Relaxed structures: InP

The outermost plane of P on both faces of a (110) film of InP was replaced by N, As or Sb. The film has 12 atoms in its cell. They relaxed, at the in-plane lattice that an earlier step gave it.

A (110) film of InP, about 12 Å thick, relaxed in LDA (VASP):
12
Lattice="4.1171 0 0 0 5.8225 0 0 0 23.312" pbc="T T F"
P 0 4.443 6.255
In 2.059 3.226 6.949
In 0 5.715 8.453
P 2.059 1.35 8.594
P 0 4.285 10.572
In 2.059 2.815 10.679
In 0 5.726 12.633
P 2.059 1.374 12.74
P 0 4.261 14.718
In 2.059 2.804 14.859
In 0 0.315 16.363
P 2.059 1.532 17.057

A (110) film of InP, about 12 Å thick, with N for the outermost P, relaxed in LDA (VASP):
12
Lattice="4.1171 0 0 0 5.8225 0 0 0 23.7722" pbc="T T F"
N 0 4.196 7.245
In 2.059 3.494 7.304
P 2.059 1.363 8.699
In 0 5.731 8.704
P 0 4.275 10.837
In 2.059 2.775 10.854
P 2.059 1.363 12.935
In 0 5.687 12.918
In 2.059 2.82 15.069
P 0 4.275 15.073
In 0 0.583 16.468
N 2.059 1.285 16.527

A (110) film of InP, about 12 Å thick, with As for the outermost P, relaxed in LDA (VASP):
12
Lattice="4.1171 0 0 0 5.8225 0 0 0 23.7722" pbc="T T F"
As 0 4.482 6.351
In 2.059 3.18 7.154
In 0 5.711 8.679
P 2.059 1.348 8.842
P 0 4.289 10.799
In 2.059 2.824 10.914
In 0 5.735 12.858
P 2.059 1.378 12.973
P 0 4.259 14.93
In 2.059 2.799 15.093
In 0 0.269 16.618
As 2.059 1.571 17.421

A (110) film of InP, about 12 Å thick, with Sb for the outermost P, relaxed in LDA (VASP):
12
Lattice="4.1171 0 0 0 5.8225 0 0 0 23.7722" pbc="T T F"
Sb 0 4.542 6.104
In 2.059 3.084 7.109
In 0 5.71 8.665
P 2.059 1.348 8.877
P 0 4.304 10.791
In 2.059 2.846 10.927
In 0 5.758 12.845
P 2.059 1.393 12.981
P 0 4.259 14.895
In 2.059 2.798 15.108
In 0 0.173 16.664
Sb 2.059 1.631 17.669
